Crystal record: MgAu2SiS2TeSe (Cc)

MgAu2SiS2TeSe was modelled from MgCu2SiS2Se2 (Fmm2) by replacing 50% of the Se by Te in an ordered pattern, then rearranging the Si and Cu atoms into a pattern of space group Cc, then replacing Cu by Au.

Structure relaxed by r2SCAN in the program VASP. Relaxed separately: PBEsol (GPAW).

Computing times, on virtual CPUs of a shared Intel Xeon server
Method | k-points | One run
r2SCAN (VASP) | 4×4×4 | not given
PBEsol (GPAW) | 4×4×4 | 2.5 min on 6 CPUs
MS2 (GPAW) | 4×4×4 | 5.4 min on 8 CPUs
TM (VASP) | 4×4×4 | not given
HSE06 (VASP) | 3×3×2 | not given
One run is the wall time to compute the 16-atom cell from scratch, at fixed geometry with those k-points, plus any analysis of its bands, orbitals and charges, which differs between methods.

The formation energy's elemental references include the S8 molecule. Optical values are for the mean permittivity over polarisations, from direct transitions, broadened by 0.1 eV or more, and lack excitons, local fields and phonons. They have a k-mesh of their own (6×6×6), which can leave them a few per cent off. Free electrons have Gaussian fillings of 0.2 eV here, and an assumed damping of 0.1 eV. In tests on known metals, the reflectance of orange or red light was typically 5 points off, but up to 30 in coloured ones such as copper and gold. In tests on known crystals, the index and extinction at 193 nm were typically 0.1 off, and at times 0.6. The density of states is a broadened average over interpolated bands, and can be 20% or more from the value at the Fermi level itself.

Property | r2SCAN | PBEsol
Formation energy (eV/atom) | −0.337 | −0.269
Volume per atom (Å³) | 24.78 | 23.89
Reflectance at 589 nm (%) | 21.1 | 25.7
Refractive index at 589 nm | 2.51 | 2.71
Extinction coefficient at 193 nm | 1.89 | 2.01
Density of states within 0.4 eV of E_F (states/eV per atom) | 0.28 | 0.28

It has no band gap in r2SCAN. The machine-learned potential PET-OMat-S has no result, as it relaxes the crystal to another structure.

data_MgAu2SiS2TeSe
_symmetry_space_group_name_H-M 'Cc'
_symmetry_Int_Tables_number 9
_cell_length_a 11.489
_cell_length_b 8.077
_cell_length_c 8.548
_cell_angle_alpha 90
_cell_angle_beta 90.84
_cell_angle_gamma 90
loop_
_atom_site_label
_atom_site_fract_x
_atom_site_fract_y
_atom_site_fract_z
Mg1 0.0454 0.2449 0.5457
Au1 0.4918 0.6805 0.0245
S1 0.1737 0.5056 0.016
S2 0.1391 0.0027 0.4399
Si1 0.2616 0.4892 0.2538
Au2 0.2231 0.0162 0.687
Te1 0.3857 0.245 0.7773
Se1 0.3801 0.2568 0.2558